Relaxed structures: InGaAlP3

In InGaAlP3, one Al atom in 6 (site 1 of 2) was replaced by Si, Zn or Hg. All runs used one cell of 36 atoms, in which the atoms and the lattice relaxed.

Si substituting for Al (site 1 of 2) in InGaAlP3 (P3m1), 1 in 6, spin-polarized, relaxed in PBEsol (VASP):
{"group": "P31m", "cell": {"a": 6.854, "c": 19.312}, "sites": [["Al", "2b", "1/3", "2/3", 0.9996], ["Al", "3c", 0, 0.3339, 0.6602], ["Ga", "1a", 0, 0, 0.4998], ["Ga", "2b", "1/3", "2/3", 0.4998], ["Ga", "3c", 0, 0.6663, 0.3406], ["In", "3c", 0, 0.3309, 0.169], ["In", "3c", 0, 0.6677, 0.8299], ["P", "1a", 0, 0, 0.3774], ["P", "1a", 0, 0, 0.8849], ["P", "2b", "1/3", "2/3", 0.3777], ["P", "2b", "1/3", "2/3", 0.879], ["P", "3c", 0, 0.326, 0.0364], ["P", "3c", 0, 0.3337, 0.538], ["P", "3c", 0, 0.6649, 0.2186], ["P", "3c", 0, 0.6682, 0.6985], ["Si", "1a", 0, 0, 0.0022]]}

Zn substituting for Al (site 1 of 2) in InGaAlP3 (P3m1), 1 in 6, relaxed in PBEsol (VASP):
{"group": "P31m", "cell": {"a": 6.825, "c": 19.452}, "sites": [["Al", "2b", "1/3", "2/3", 0.0028], ["Al", "3c", 0, 0.3331, 0.66], ["Ga", "1a", 0, 0, 0.4998], ["Ga", "2b", "1/3", "2/3", 0.4996], ["Ga", "3c", 0, 0.667, 0.34], ["In", "3c", 0, 0.3351, 0.1664], ["In", "3c", 0, 0.67, 0.8288], ["P", "1a", 0, 0, 0.3787], ["P", "1a", 0, 0, 0.8818], ["P", "2b", "1/3", "2/3", 0.3784], ["P", "2b", "1/3", "2/3", 0.8802], ["P", "3c", 0, 0.3328, 0.0376], ["P", "3c", 0, 0.3334, 0.5381], ["P", "3c", 0, 0.6663, 0.6978], ["P", "3c", 0, 0.6681, 0.2197], ["Zn", "1a", 0, 0, 0.0028]]}

Hg substituting for Al (site 1 of 2) in InGaAlP3 (P3m1), 1 in 6, relaxed in PBEsol (VASP):
{"group": "P31m", "cell": {"a": 6.863, "c": 19.491}, "sites": [["Al", "2b", "1/3", "2/3", 0.0016], ["Al", "3c", 0, 0.3328, 0.6593], ["Ga", "1a", 0, 0, 0.4999], ["Ga", "2b", "1/3", "2/3", 0.4996], ["Ga", "3c", 0, 0.6675, 0.3408], ["Hg", "1a", 0, 0, 0.0028], ["In", "3c", 0, 0.3371, 0.1693], ["In", "3c", 0, 0.6656, 0.8273], ["P", "1a", 0, 0, 0.3791], ["P", "1a", 0, 0, 0.874], ["P", "2b", "1/3", "2/3", 0.3785], ["P", "2b", "1/3", "2/3", 0.8793], ["P", "3c", 0, 0.3332, 0.5375], ["P", "3c", 0, 0.3507, 0.0408], ["P", "3c", 0, 0.6654, 0.6962], ["P", "3c", 0, 0.6699, 0.2207]]}
